Relaxed structures: SnZrTi2O8

In SnZrTi2O8, every Ti atom was replaced by Ge or Nb. Each began in the structure of SnZrTi2O8, and the atoms and the lattice relaxed within its symmetry.

SnZrGe2O8 (Pmm2), unstable to distortion according to a learned potential, relaxed in PBEsol (VASP):
{"group": "Pmm2", "cell": {"a": 3.214, "b": 3.636, "c": 11.021}, "sites": [["Ge", "1a", 0, 0, 0.0141], ["Ge", "1d", 0.5, 0.5, 0.738], ["O", "1b", 0, 0.5, 0.0783], ["O", "1b", 0, 0.5, 0.3389], ["O", "1b", 0, 0.5, 0.5917], ["O", "1b", 0, 0.5, 0.8199], ["O", "1c", 0.5, 0, 0.1571], ["O", "1c", 0.5, 0, 0.4096], ["O", "1c", 0.5, 0, 0.6707], ["O", "1c", 0.5, 0, 0.9288], ["Sn", "1a", 0, 0, 0.5129], ["Zr", "1d", 0.5, 0.5, 0.24]]}

SnZrNb2O8 (Pmm2), held on the lattice of SnZrTi2O8, relaxed in PBEsol (VASP):
{"group": "Pmm2", "cell": {"a": 3.452, "b": 3.489, "c": 10.449}, "sites": [["Nb", "1a", 0, 0, 0.9994], ["Nb", "1d", 0.5, 0.5, 0.749], ["O", "1b", 0, 0.5, 0.0931], ["O", "1b", 0, 0.5, 0.3453], ["O", "1b", 0, 0.5, 0.6128], ["O", "1b", 0, 0.5, 0.8591], ["O", "1c", 0.5, 0, 0.1387], ["O", "1c", 0.5, 0, 0.393], ["O", "1c", 0.5, 0, 0.6605], ["O", "1c", 0.5, 0, 0.9021], ["Sn", "1a", 0, 0, 0.5002], ["Zr", "1d", 0.5, 0.5, 0.2469]]}
